Relaxed structures: In4AlP2Sb3

Biaxial strain was applied to In4AlP2Sb3 in the (0001) plane. Positive strain is tensile. Indices refer to the conventional cell of the ordered crystal (R3m). The atoms and the rest of the lattice relaxed, so that the only stress is the imposed one.

In4AlP2Sb3 (R3m), +0.75% biaxial strain in the (0001) plane, relaxed in PBEsol (VASP):
{"group": "R3m", "cell": {"a": 4.401, "c": 53.658}, "sites": [["Al", "3a", 0, 0, 0.9932], ["In", "3a", 0, 0, 0.2075], ["In", "3a", 0, 0, 0.3961], ["In", "3a", 0, 0, 0.6017], ["In", "3a", 0, 0, 0.8019], ["P", "3a", 0, 0, 0.2548], ["P", "3a", 0, 0, 0.6497], ["Sb", "3a", 0, 0, 0.0429], ["Sb", "3a", 0, 0, 0.4483], ["Sb", "3a", 0, 0, 0.8539]]}

In4AlP2Sb3 (R3m), +1.5% biaxial strain in the (0001) plane, relaxed in PBEsol (VASP):
{"group": "R3m", "cell": {"a": 4.433, "c": 53.422}, "sites": [["Al", "3a", 0, 0, 0.0068], ["In", "3a", 0, 0, 0.1983], ["In", "3a", 0, 0, 0.3984], ["In", "3a", 0, 0, 0.604], ["In", "3a", 0, 0, 0.7926], ["P", "3a", 0, 0, 0.3502], ["P", "3a", 0, 0, 0.7451], ["Sb", "3a", 0, 0, 0.146], ["Sb", "3a", 0, 0, 0.5515], ["Sb", "3a", 0, 0, 0.9569]]}

In4AlP2Sb3 (R3m), +2.25% biaxial strain in the (0001) plane, relaxed in PBEsol (VASP):
{"group": "R3m", "cell": {"a": 4.466, "c": 53.185}, "sites": [["Al", "3a", 0, 0, 0.9931], ["In", "3a", 0, 0, 0.2072], ["In", "3a", 0, 0, 0.3959], ["In", "3a", 0, 0, 0.6014], ["In", "3a", 0, 0, 0.8015], ["P", "3a", 0, 0, 0.2549], ["P", "3a", 0, 0, 0.6498], ["Sb", "3a", 0, 0, 0.0433], ["Sb", "3a", 0, 0, 0.4486], ["Sb", "3a", 0, 0, 0.8541]]}

In4AlP2Sb3 (R3m), +2.25% biaxial strain in the (0001) plane, other dimensions held, relaxed in PBEsol (VASP):
{"group": "R3m", "cell": {"a": 4.466, "c": 53.905}, "sites": [["Al", "3a", 0, 0, 0.9934], ["In", "3a", 0, 0, 0.2073], ["In", "3a", 0, 0, 0.3961], ["In", "3a", 0, 0, 0.6016], ["In", "3a", 0, 0, 0.8017], ["P", "3a", 0, 0, 0.2547], ["P", "3a", 0, 0, 0.6496], ["Sb", "3a", 0, 0, 0.0432], ["Sb", "3a", 0, 0, 0.4485], ["Sb", "3a", 0, 0, 0.854]]}
